Relaxed structures: CoNi3Si8

One point defect at a time was put into CoNi3Si8: Si vacancy (site 1 of 4); Si vacancy (site 2 of 4); Ni vacancy (site 1 of 2). The perfect cell has 36 atoms. Its lattice was held, and the atoms relaxed.

CoNi3Si8 (C2/m), relaxed in PBE:
{"group": "C2/m", "cell": {"a": 6.629, "b": 3.827, "c": 12.692, "beta": 100.03}, "sites": [["Co", "2d", 0, 0.5, 0.5], ["Ni", "2a", 0, 0, 0], ["Ni", "4i", 0.2499, 0.5, 0.2496], ["Si", "4i", 0.0612, 0.5, 0.683], ["Si", "4i", 0.0633, 0, 0.1895], ["Si", "4i", 0.186, 0, 0.5587], ["Si", "4i", 0.1875, 0.5, 0.0627]]}

A neutral Si vacancy (site 1 of 4) in CoNi3Si8 (C2/m), 36-atom cell, relaxed in PBE:
35
Lattice="0 6.6289 0 -5.7408 3.3145 0 -1.9136 1.1048 12.4981" pbc="T T T"
Si -1.91 1.145 0.823
Si -3.79 4.398 0.821
Si -5.774 7.71 0.823
Si -5.744 3.317 2.363
Si -3.831 6.631 2.363
Ni -3.857 4.437 3.129
Ni -1.916 7.703 3.132
Ni -5.715 7.751 3.132
Si -3.778 2.239 3.934
Si -1.915 5.467 3.934
Si -5.789 5.552 3.932
Si -3.834 4.423 5.471
Si -5.738 7.737 5.475
Si -1.915 7.73 5.475
Co -3.826 2.213 6.256
Co -5.741 5.524 6.256
Co -1.916 5.521 6.256
Si -1.911 3.313 6.981
Si -3.827 6.631 6.975
Si -5.742 9.942 6.975
Si -3.827 2.213 8.533
Si -5.739 5.523 8.532
Si -1.916 5.522 8.533
Ni -1.906 3.31 9.39
Ni -3.827 6.635 9.386
Ni -5.745 9.94 9.386
Si -3.826 4.418 10.132
Si -5.738 7.733 10.147
Si -1.912 7.731 10.147
Si -1.903 3.308 11.747
Si -3.828 6.641 11.744
Si -5.752 9.938 11.744
Ni -3.826 4.418 12.442
Ni -5.74 7.734 12.489
Ni -1.913 7.733 12.489

A neutral Si vacancy (site 2 of 4) in CoNi3Si8 (C2/m), 36-atom cell, relaxed in PBE:
35
Lattice="0 6.6289 0 -5.7408 3.3145 0 -1.9136 1.1048 12.4981" pbc="T T T"
Si -5.739 7.733 0.787
Si -1.912 7.732 0.787
Si -5.704 3.339 2.321
Si -1.952 3.336 2.326
Si -3.83 6.585 2.321
Ni -5.74 7.735 3.123
Ni -1.914 7.732 3.123
Ni -3.828 4.42 3.167
Si -5.751 5.53 3.926
Si -1.902 5.529 3.929
Si -3.826 8.826 3.929
Si -3.828 4.42 5.507
Si -5.742 7.736 5.494
Si -1.917 7.734 5.494
Co -5.746 5.527 6.242
Co -1.91 5.526 6.246
Co -3.827 8.835 6.246
Si -5.739 3.316 6.988
Si -1.914 3.314 6.987
Si -3.827 6.627 6.988
Si -5.744 5.526 8.538
Si -1.912 5.526 8.541
Si -3.828 8.836 8.541
Ni -5.738 3.319 9.378
Ni -1.913 3.314 9.377
Ni -3.83 6.624 9.378
Si -3.817 4.414 10.177
Si -5.74 7.742 10.17
Si -1.92 7.728 10.17
Si -1.856 3.281 11.756
Si -5.74 3.386 11.755
Si -3.889 6.593 11.755
Ni -3.783 4.394 12.491
Ni -1.958 7.708 12.484
Ni -5.74 7.785 12.484

A neutral Ni vacancy (site 1 of 2) in CoNi3Si8 (C2/m), 36-atom cell, relaxed in PBE:
35
Lattice="0 6.6289 0 -5.7408 3.3145 0 -1.9136 1.1048 12.4981" pbc="T T T"
Ni -5.713 3.33 0.022
Ni -1.941 3.33 0.015
Ni -3.827 6.597 0.022
Si -1.914 1.105 0.784
Si -5.741 7.733 0.784
Si -3.827 4.419 0.924
Si -5.617 3.382 2.426
Si -2.034 3.384 2.42
Si -3.824 6.488 2.426
Ni -1.909 1.105 3.11
Ni -5.738 7.729 3.11
Si -3.825 2.299 3.907
Si -5.66 5.478 3.918
Si -1.99 5.478 3.907
Si -1.913 1.105 5.492
Si -3.83 4.421 5.474
Si -5.741 7.733 5.492
Co -3.828 2.233 6.214
Co -5.723 5.514 6.232
Co -1.935 5.513 6.214
Si -1.906 3.31 6.97
Si -3.826 6.647 6.969
Si -5.756 9.934 6.969
Si -3.827 2.218 8.511
Si -5.735 5.521 8.528
Si -1.921 5.52 8.511
Ni -1.918 3.317 9.376
Ni -3.818 6.644 9.375
Ni -5.749 9.928 9.375
Si -1.904 1.112 10.148
Si -3.84 4.426 10.14
Si -5.742 7.722 10.148
Si -1.922 3.319 11.728
Si -3.816 6.637 11.727
Si -5.742 9.93 11.727
